Orthorhombic Zn3RhGa2 from first principles

Zn3RhGa2 was modelled from Mg3RhGa2 (Immm) by replacing Mg by Zn.

How was it computed?
The DFT code relaxed the cell in r2SCAN, with the DFT code's soft PAW datasets, plane waves to 500 eV, Gaussian smearing of 0.1 eV. A copy was also relaxed with the hybrid HSE06, PBEsol and the machine-learned potential MACE-MPA-0.

Computing times, on virtual CPUs of a shared AMD EPYC server
Method | k-points | One run
r2SCAN | 11×11×11 | 70 s on 1 CPU
PBEsol | 11×11×11 | 50 s on 1 CPU
r2SCAN+rVV10 | 11×11×11 | 51 s on 1 CPU
HSE06 | 9×9×9 | 53 s on 8 CPUs
MACE-MPA-0 | n/a | under 1 s on 1 CPU
One run is the wall time to compute the 6-atom cell from scratch, at fixed geometry with those k-points, plus any analysis of its bands, orbitals and charges, which differs between methods.

The cell's proportions changed by 24% as it relaxed. HSE06 tends to make a metal's bands too wide and its moments too large, so a GGA is often nearer to measurement. The density of states is a broadened average over interpolated bands, and can be 20% or more from the value at the Fermi level itself.

What does the calculation predict?
Property | r2SCAN | HSE06 | PBEsol | MACE-MPA-0
Formation energy (eV/atom) | −0.188 | −0.264 | −0.176 | −0.186
Volume per atom (Å³) | 15.89 | 16.29 | 15.68 | 16.46
Bulk modulus (GPa) | n/a | n/a | 96 | 75
Density of states at E_F (states/eV per atom) | 0.33 | 0.29 | 0.34 | n/a
Shear modulus (GPa) | n/a | n/a | 41 | 23
Debye temperature from elasticity (K) | n/a | n/a | 306 | 233
Highest phonon at Γ (cm⁻¹) | 293 | 279 | 298 | 260

It has no band gap in r2SCAN, and the states at the Fermi level are mainly Ga p and Rh d. It has none in HSE06 either.

What is known of its stability?
At 0 K, r2SCAN finds no imaginary vibration at the zone centre.

Where are the atoms?
The crystal is orthorhombic, Immm (No. 71), with a = 2.777 Å, b = 4.175 Å, c = 16.450 Å. Its sites are Zn 2a (0, 0, 0), 4j (1/2, 0, 0.2095); Ga 4j (0, 1/2, 0.1284); Rh 2c (0, 0, 1/2).